Relaxed structures: Sr4Bi3

One point defect at a time was put into Sr4Bi3: Sr vacancy; Bi vacancy. The perfect cell has 28 atoms. Its lattice was held, and the atoms relaxed.

A neutral Sr vacancy in Sr4Bi3 (I-43d), 28-atom cell, relaxed in PBE (VASP):
{"group": "R3", "cell": {"a": 14.45, "c": 17.698}, "sites": [["Bi", "9b", 0.1578, 0.7115, 0.1982], ["Bi", "9b", 0.1598, 0.4586, 0.9556], ["Bi", "9b", 0.1639, 0.7111, 0.7061], ["Bi", "9b", 0.1804, 0.4619, 0.4679], ["Sr", "3a", 0, 0, 0.1764], ["Sr", "3a", 0, 0, 0.4278], ["Sr", "3a", 0, 0, 0.9309], ["Sr", "9b", 0.0458, 0.5982, 0.0226], ["Sr", "9b", 0.0476, 0.5915, 0.5257], ["Sr", "9b", 0.0501, 0.4465, 0.7692], ["Sr", "9b", 0.0602, 0.2491, 0.6172]]}

A neutral Bi vacancy in Sr4Bi3 (I-43d), 28-atom cell, relaxed in PBE (VASP):
{"group": "P-4", "cell": {"a": 10.218, "c": 10.218}, "sites": [["Bi", "1d", 0.5, 0.5, 0.5], ["Bi", "2g", 0, 0.5, 0.7375], ["Bi", "4h", 0.1227, 0.2409, 0.3519], ["Bi", "4h", 0.2432, 0.6375, 0.1218], ["Sr", "4h", 0.0788, 0.337, 0.0414], ["Sr", "4h", 0.0807, 0.1877, 0.6711], ["Sr", "4h", 0.1799, 0.56, 0.441], ["Sr", "4h", 0.3197, 0.5715, 0.8024]]}
